Relaxed structures: ZrTe

Films of ZrTe with (11-20) faces were cut to different thicknesses. Each has the bulk's composition, and bare surfaces. The in-plane lattice was held at the bulk's, and all atoms relaxed.

ZrTe (P-6m2), relaxed in PBE (VASP):
{"group": "P-6m2", "cell": {"a": 3.795, "c": 3.89}, "sites": [["Te", "1b", 0, 0, 0.5], ["Zr", "1e", "2/3", "1/3", 0]]}

The (11-20) surface of ZrTe (P-6m2), 3.8 Å film, relaxed in PBE (VASP):
4
Lattice="3.8903 0 0 0 6.573 0 0 0 14.8975" pbc="T T F"
Te 1.945 3.56 5.943
Zr 0 1.917 7.449
Zr 0 5.204 7.449
Te 1.945 0.274 8.954

The (11-20) surface of ZrTe (P-6m2), 7.6 Å film, relaxed in PBE (VASP):
8
Lattice="3.8903 0 0 0 6.573 0 0 0 18.6925" pbc="T T F"
Te 1.945 3.229 6.151
Zr 0 5.177 7.067
Te 1.945 0.184 8.408
Zr 0 2.364 8.365
Te 1.945 3.471 10.285
Zr 0 5.651 10.327
Zr 0 1.891 11.626
Te 1.945 6.516 12.541

The (11-20) surface of ZrTe (P-6m2), 11.4 Å film, relaxed in PBE (VASP):
12
Lattice="3.8903 0 0 0 6.573 0 0 0 22.4875" pbc="T T F"
Te 1.945 3.135 6.158
Zr 0 5.1 7.04
Te 1.945 0.159 8.366
Zr 0 2.37 8.389
Te 1.945 3.385 10.322
Zr 0 5.571 10.274
Te 1.945 0.098 12.165
Zr 0 2.285 12.214
Te 1.945 3.445 14.122
Zr 0 5.656 14.098
Zr 0 1.813 15.447
Te 1.945 6.421 16.329

The (11-20) surface of ZrTe (P-6m2), 15.2 Å film, relaxed in PBE (VASP):
16
Lattice="3.8903 0 0 0 6.573 0 0 0 26.2824" pbc="T T F"
Te 1.945 3.109 6.15
Zr 0 5.067 7.045
Te 1.945 0.119 8.381
Zr 0 2.332 8.363
Te 1.945 3.359 10.301
Zr 0 5.552 10.283
Te 1.945 0.09 12.186
Zr 0 2.282 12.192
Te 1.945 3.376 14.096
Zr 0 5.569 14.09
Te 1.945 0.073 15.981
Zr 0 2.265 16
Te 1.945 3.406 17.901
Zr 0 5.619 17.92
Zr 0 1.781 19.238
Te 1.945 6.395 20.132
